Crystal record: PtCu3Al (R3m)

This crystal was modelled from AgCu3Al (R3m; itself made from Cu by substitution) by replacing Ag by Pt.

PBE: plane-wave DFT (VASP), gave the structure
PET-OMat-S: machine-learned potential, relaxed for itself

Computing times, on virtual CPUs of a shared server
Method | k-points | One run
PBE (VASP) | 14×14×14 | 2.2 min on 2 CPUs
LAK (VASP) | 14×14×14 | 9.9 min on 4 CPUs
PET-OMat-S | n/a | under 1 s on 1 CPU
One run is the wall time to compute the 5-atom cell from scratch, at fixed geometry with those k-points, plus any analysis of its bands, orbitals and charges, which differs between methods.

The plasma energy is the unscreened one, from the bands' slopes on the Fermi surface, which was sampled on a fine grid of its own, and not on the k-mesh. It is not the plasmon's energy, which is shifted by transitions between bands. Among metals that have been measured, Drude fits to optical data mostly come within 10% of such values for simple and noble metals. They are up to about 40% lower for transition metals and their compounds, and lower still for strongly correlated ones. The mean over directions is a root mean square. Spin-orbit coupling can matter with Pt: in tests on metals with 5d elements, it lowered the plasma energy by 5% typically and 17% at most. The product ρλ of resistivity and mean free path follows from the Fermi surface alone, which was sampled on a fine grid of its own, and not on the k-mesh. It assumes one mean free path λ for all electrons, and gives neither ρ nor λ by itself. The smaller it is, the less resistivity a thin film's or wire's surfaces add. As a guide to real films it is rough: among metals that have been measured, fits to resistivity against thickness match it for some, and are larger for most, at times tenfold. The mean over directions is a harmonic one, and can be far from the value in any one direction: here the values in the basal plane and along c differ by a factor of up to 1.9. Spin-orbit coupling can matter with Pt: in tests on W and Pt, it raised ρλ by 10 to 25%.

The crystal is trigonal (R3m). Its primitive cell in POSCAR format:
PtCu3Al
1.0
-2.7246 0 0
1.3623 -2.3595 0
1.3623 0.7865 10.504
Al Cu Pt
1 3 1
Direct
0.2021 0.6011 0.8032
0.9994 0.9997 0.9991
0.4053 0.2027 0.608
0.794 0.397 0.1911
0.5991 0.7996 0.3987

Method | Formation energy (eV/atom) | Volume per atom (Å³) | Drude plasma energy (mean over directions), in eV | Resistivity times mean free path, ρλ (mean over directions), in 10⁻¹⁶ Ω m²
PBE | −0.117 | 13.51 | 6.54 | 8.89
PET-OMat-S | −0.120 | 13.37 | n/a | n/a

It has no band gap in PBE.

At 0 K, PET-OMat-S finds no imaginary vibration in a supercell of 80 atoms.